Relaxed structures: KLiBr3

In KLiBr3, every Li atom was replaced by Na or Hg. Each began in the structure of KLiBr3, and the atoms and the lattice relaxed within its symmetry.

KNaBr3 (R-3c), unstable to distortion according to a learned potential, relaxed in PBE (GPAW):
{"group": "R-3c", "cell": {"a": 8.387, "c": 16.422}, "sites": [["Br", "18e", 0, 0.4029, 0.75], ["K", "6a", 0, 0, 0.25], ["Na", "6b", 0, 0, 0]]}
